Relaxed structures: Co

The outermost plane of Co on both faces of a (111) film of Co was replaced by Fe, Pd or Au. The film has 4 atoms in its cell. They relaxed, at the in-plane lattice that an earlier step gave it.

A (111) film of Co, about 8 Å thick, with Fe for the outermost Co, spin-polarized, relaxed in PBEsol (Quantum ESPRESSO):
4
Lattice="2.4496 0 0 -1.2248 2.1214 0 0 0 18.9126" pbc="T T F"
Fe 1.225 0.707 6.407
Co 0 1.414 8.47
Co 0 0 10.443
Fe 1.225 0.707 12.506

A (111) film of Co, about 8 Å thick, with Pd for the outermost Co, spin-polarized, relaxed in PBEsol (Quantum ESPRESSO):
4
Lattice="2.4496 0 0 -1.2248 2.1214 0 0 0 18.9126" pbc="T T F"
Pd 1.225 0.707 6.251
Co 0 1.414 8.494
Co 0 0 10.419
Pd 1.225 0.707 12.662

A (111) film of Co, about 8 Å thick, with Au for the outermost Co, spin-polarized, relaxed in PBEsol (Quantum ESPRESSO):
4
Lattice="2.4496 0 0 -1.2248 2.1214 0 0 0 18.9126" pbc="T T F"
Au 1.225 0.707 6.012
Co 0 1.414 8.512
Co 0 0 10.401
Au 1.225 0.707 12.9
